Relaxed structures: Hf3ZrSe4Te4

In Hf3ZrSe4Te4, one Te atom in 12 (site 2 of 4) was replaced by P, As or Sb. All runs used one cell of 36 atoms, in which the atoms and the lattice relaxed.

Hf3ZrSe4Te4 (P3m1), relaxed in r2SCAN+D3(BJ) (VASP):
{"group": "P3m1", "cell": {"a": 3.853, "c": 26.034}, "sites": [["Hf", "1a", 0, 0, 0.2555], ["Hf", "1a", 0, 0, 0.754], ["Hf", "1a", 0, 0, 0.9866], ["Se", "1b", "1/3", "2/3", 0.6961], ["Se", "1b", "1/3", "2/3", 0.9306], ["Se", "1c", "2/3", "1/3", 0.3117], ["Se", "1c", "2/3", "1/3", 0.8119], ["Te", "1b", "1/3", "2/3", 0.1854], ["Te", "1b", "1/3", "2/3", 0.4335], ["Te", "1c", "2/3", "1/3", 0.0568], ["Te", "1c", "2/3", "1/3", 0.574], ["Zr", "1a", 0, 0, 0.5038]]}

Hf3ZrSe4Te4 (P3m1), relaxed in rev-vdW-DF2 (VASP):
{"group": "P3m1", "cell": {"a": 3.817, "c": 25.989}, "sites": [["Hf", "1a", 0, 0, 0.0134], ["Hf", "1a", 0, 0, 0.2463], ["Hf", "1a", 0, 0, 0.7442], ["Se", "1b", "1/3", "2/3", 0.1868], ["Se", "1b", "1/3", "2/3", 0.6864], ["Se", "1c", "2/3", "1/3", 0.071], ["Se", "1c", "2/3", "1/3", 0.3059], ["Te", "1b", "1/3", "2/3", 0.4243], ["Te", "1b", "1/3", "2/3", 0.9414], ["Te", "1c", "2/3", "1/3", 0.568], ["Te", "1c", "2/3", "1/3", 0.8162], ["Zr", "1a", 0, 0, 0.4961]]}

P substituting for Te (site 2 of 4) in Hf3ZrSe4Te4 (P3m1), 1 in 12, relaxed in r2SCAN+D3(BJ) (VASP):
{"group": "P31m", "cell": {"a": 6.641, "c": 26.056}, "sites": [["Hf", "3c", 0, 0.6665, 0.7429], ["Hf", "3c", 0, 0.6667, 0.2462], ["Hf", "3c", 0, 0.6667, 0.0132], ["P", "1a", 0, 0, 0.5541], ["Se", "1a", 0, 0, 0.0694], ["Se", "1a", 0, 0, 0.3043], ["Se", "2b", "1/3", "2/3", 0.0694], ["Se", "2b", "1/3", "2/3", 0.3041], ["Se", "3c", 0, 0.3326, 0.6868], ["Se", "3c", 0, 0.3332, 0.1879], ["Te", "1a", 0, 0, 0.8136], ["Te", "2b", "1/3", "2/3", 0.5693], ["Te", "2b", "1/3", "2/3", 0.8137], ["Te", "3c", 0, 0.3333, 0.9426], ["Te", "3c", 0, 0.342, 0.4279], ["Zr", "3c", 0, 0.6824, 0.501]]}

P substituting for Te (site 2 of 4) in Hf3ZrSe4Te4 (P3m1), 1 in 12, relaxed in rev-vdW-DF2 (VASP):
{"group": "P31m", "cell": {"a": 6.598, "c": 25.943}, "sites": [["Hf", "3c", 0, 0.6664, 0.7428], ["Hf", "3c", 0, 0.6666, 0.2465], ["Hf", "3c", 0, 0.6667, 0.013], ["P", "1a", 0, 0, 0.5557], ["Se", "1a", 0, 0, 0.0708], ["Se", "1a", 0, 0, 0.3064], ["Se", "2b", "1/3", "2/3", 0.0708], ["Se", "2b", "1/3", "2/3", 0.3061], ["Se", "3c", 0, 0.3324, 0.6849], ["Se", "3c", 0, 0.3332, 0.1867], ["Te", "1a", 0, 0, 0.815], ["Te", "2b", "1/3", "2/3", 0.5706], ["Te", "2b", "1/3", "2/3", 0.8151], ["Te", "3c", 0, 0.3333, 0.9407], ["Te", "3c", 0, 0.3416, 0.4267], ["Zr", "3c", 0, 0.6815, 0.501]]}

As substituting for Te (site 2 of 4) in Hf3ZrSe4Te4 (P3m1), 1 in 12, relaxed in r2SCAN+D3(BJ) (VASP):
{"group": "P31m", "cell": {"a": 6.645, "c": 26.047}, "sites": [["As", "1a", 0, 0, 0.559], ["Hf", "3c", 0, 0.6665, 0.7429], ["Hf", "3c", 0, 0.6667, 0.2462], ["Hf", "3c", 0, 0.6667, 0.0131], ["Se", "1a", 0, 0, 0.0693], ["Se", "1a", 0, 0, 0.3043], ["Se", "2b", "1/3", "2/3", 0.0693], ["Se", "2b", "1/3", "2/3", 0.3041], ["Se", "3c", 0, 0.3325, 0.6868], ["Se", "3c", 0, 0.3332, 0.1879], ["Te", "1a", 0, 0, 0.8136], ["Te", "2b", "1/3", "2/3", 0.5691], ["Te", "2b", "1/3", "2/3", 0.8136], ["Te", "3c", 0, 0.3333, 0.9425], ["Te", "3c", 0, 0.3403, 0.4276], ["Zr", "3c", 0, 0.6785, 0.5001]]}

As substituting for Te (site 2 of 4) in Hf3ZrSe4Te4 (P3m1), 1 in 12, relaxed in rev-vdW-DF2 (VASP):
{"group": "P31m", "cell": {"a": 6.6, "c": 25.93}, "sites": [["As", "1a", 0, 0, 0.561], ["Hf", "3c", 0, 0.6663, 0.7428], ["Hf", "3c", 0, 0.6666, 0.2465], ["Hf", "3c", 0, 0.6667, 0.0129], ["Se", "1a", 0, 0, 0.0707], ["Se", "1a", 0, 0, 0.3064], ["Se", "2b", "1/3", "2/3", 0.0707], ["Se", "2b", "1/3", "2/3", 0.3061], ["Se", "3c", 0, 0.3323, 0.6849], ["Se", "3c", 0, 0.3332, 0.1866], ["Te", "1a", 0, 0, 0.8151], ["Te", "2b", "1/3", "2/3", 0.5704], ["Te", "2b", "1/3", "2/3", 0.8151], ["Te", "3c", 0, 0.3333, 0.9406], ["Te", "3c", 0, 0.3399, 0.4263], ["Zr", "3c", 0, 0.6775, 0.5]]}

Sb substituting for Te (site 2 of 4) in Hf3ZrSe4Te4 (P3m1), 1 in 12, relaxed in r2SCAN+D3(BJ) (VASP):
{"group": "P31m", "cell": {"a": 6.65, "c": 26.106}, "sites": [["Hf", "3c", 0, 0.6664, 0.7442], ["Hf", "3c", 0, 0.6667, 0.2457], ["Hf", "3c", 0, 0.6667, 0.0132], ["Sb", "1a", 0, 0, 0.5687], ["Se", "1a", 0, 0, 0.0693], ["Se", "1a", 0, 0, 0.3037], ["Se", "2b", "1/3", "2/3", 0.0693], ["Se", "2b", "1/3", "2/3", 0.3036], ["Se", "3c", 0, 0.3327, 0.6881], ["Se", "3c", 0, 0.3333, 0.1877], ["Te", "1a", 0, 0, 0.8145], ["Te", "2b", "1/3", "2/3", 0.5677], ["Te", "2b", "1/3", "2/3", 0.8145], ["Te", "3c", 0, 0.3333, 0.9429], ["Te", "3c", 0, 0.3363, 0.426], ["Zr", "3c", 0, 0.6704, 0.4968]]}

Sb substituting for Te (site 2 of 4) in Hf3ZrSe4Te4 (P3m1), 1 in 12, relaxed in rev-vdW-DF2 (VASP):
{"group": "P31m", "cell": {"a": 6.587, "c": 26.046}, "sites": [["Hf", "3c", 0, 0.6663, 0.7441], ["Hf", "3c", 0, 0.6666, 0.246], ["Hf", "3c", 0, 0.6667, 0.0132], ["Sb", "1a", 0, 0, 0.5709], ["Se", "1a", 0, 0, 0.0709], ["Se", "1a", 0, 0, 0.3057], ["Se", "2b", "1/3", "2/3", 0.0709], ["Se", "2b", "1/3", "2/3", 0.3056], ["Se", "3c", 0, 0.3323, 0.6861], ["Se", "3c", 0, 0.3333, 0.1864], ["Te", "1a", 0, 0, 0.8161], ["Te", "2b", "1/3", "2/3", 0.5693], ["Te", "2b", "1/3", "2/3", 0.8162], ["Te", "3c", 0, 0.3333, 0.941], ["Te", "3c", 0, 0.3355, 0.4243], ["Zr", "3c", 0, 0.6683, 0.4964]]}
